Relaxed structures: RuIr3Co

Films of RuIr3Co were cut with (001) or (100) faces. Each has the bulk's composition, and bare surfaces. Indices refer to the conventional cell of the ordered crystal (C2/m). The in-plane lattice was held at the bulk's, and all atoms relaxed.

RuIr3Co (C2/m), spin-polarized, relaxed in r2SCAN (VASP) (doubtful):
{"group": "C2/m", "cell": {"a": 9.789, "b": 2.712, "c": 10.238, "beta": 93.46}, "sites": [["Co", "4i", 0.1362, 0, 0.4853], ["Ir", "4i", 0.0319, 0.5, 0.6735], ["Ir", "4i", 0.0676, 0, 0.1179], ["Ir", "4i", 0.2351, 0.5, 0.2896], ["Ru", "4i", 0.1673, 0.5, 0.9164]]}

The (001) surface of RuIr3Co (C2/m), 10.1 Å film, spin-polarized, relaxed in PBEsol (our DFT code):
10
Lattice="5.0515 0.0001 0 -0.7187 2.5969 0 0 0 21.3969" pbc="T T F"
Ru 3.102 0.858 6.619
Ir 0.536 0.148 6.879
Ir 1.67 1.86 8.593
Ir 4.198 1.162 8.954
Co 0.951 0.263 10.536
Co 2.778 2.167 10.861
Ir 4.583 1.268 12.443
Ir 2.06 0.57 12.804
Ir 3.194 2.282 14.518
Ru 0.628 1.572 14.778

The (001) surface of RuIr3Co (C2/m), 10.1 Å film, spin-polarized, relaxed in r2SCAN (VASP) (doubtful):
10
Lattice="5.0789 -0.0013 0 -0.7233 2.6135 0 0 0 21.3969" pbc="T T F"
Ru 3.122 0.864 6.555
Ir 0.54 0.149 6.82
Ir 1.673 1.87 8.556
Ir 4.227 1.17 8.91
Co 0.962 0.266 10.545
Co 2.787 2.178 10.852
Ir 4.601 1.273 12.486
Ir 2.075 0.574 12.841
Ir 3.209 2.295 14.577
Ru 0.627 1.58 14.842

The (100) surface of RuIr3Co (C2/m), 9.7 Å film, spin-polarized, relaxed in PBEsol (our DFT code):
20
Lattice="2.6945 0 0 0 10.1273 0 0 0 22.0869" pbc="T T F"
Ir 1.347 6.714 6.679
Ir 0 1.076 6.895
Co 0 4.845 7.663
Ru 1.347 9.185 7.791
Ir 1.347 2.819 8.346
Ir 0 7.069 8.839
Ru 0 0.647 9.386
Co 1.347 5.003 9.791
Ir 1.347 8.678 10.431
Ir 0 3.018 10.658
Ir 0 6.507 11.429
Ir 1.347 0.847 11.656
Co 1.347 4.522 12.296
Ru 0 8.878 12.701
Ir 0 2.457 13.248
Ir 1.347 6.706 13.741
Ru 1.347 0.341 14.296
Co 0 4.681 14.424
Ir 0 8.449 15.192
Ir 1.347 2.811 15.408

The (100) surface of RuIr3Co (C2/m), 9.7 Å film, spin-polarized, relaxed in r2SCAN (VASP) (doubtful):
20
Lattice="2.7117 0 0 0 10.2372 0 0 0 22.0869" pbc="T T F"
Ir 1.356 6.783 6.653
Ir 0 1.066 6.862
Co 0 4.89 7.666
Ru 1.356 9.275 7.769
Ir 1.356 2.815 8.321
Ir 0 7.163 8.824
Ru 0 0.642 9.368
Co 1.356 5.057 9.792
Ir 1.356 8.776 10.434
Ir 0 3.036 10.65
Ir 0 6.593 11.436
Ir 1.356 0.853 11.653
Co 1.356 4.572 12.294
Ru 0 8.987 12.719
Ir 0 2.465 13.262
Ir 1.356 6.813 13.766
Ru 1.356 0.353 14.318
Co 0 4.739 14.421
Ir 0 8.563 15.225
Ir 1.356 2.846 15.434
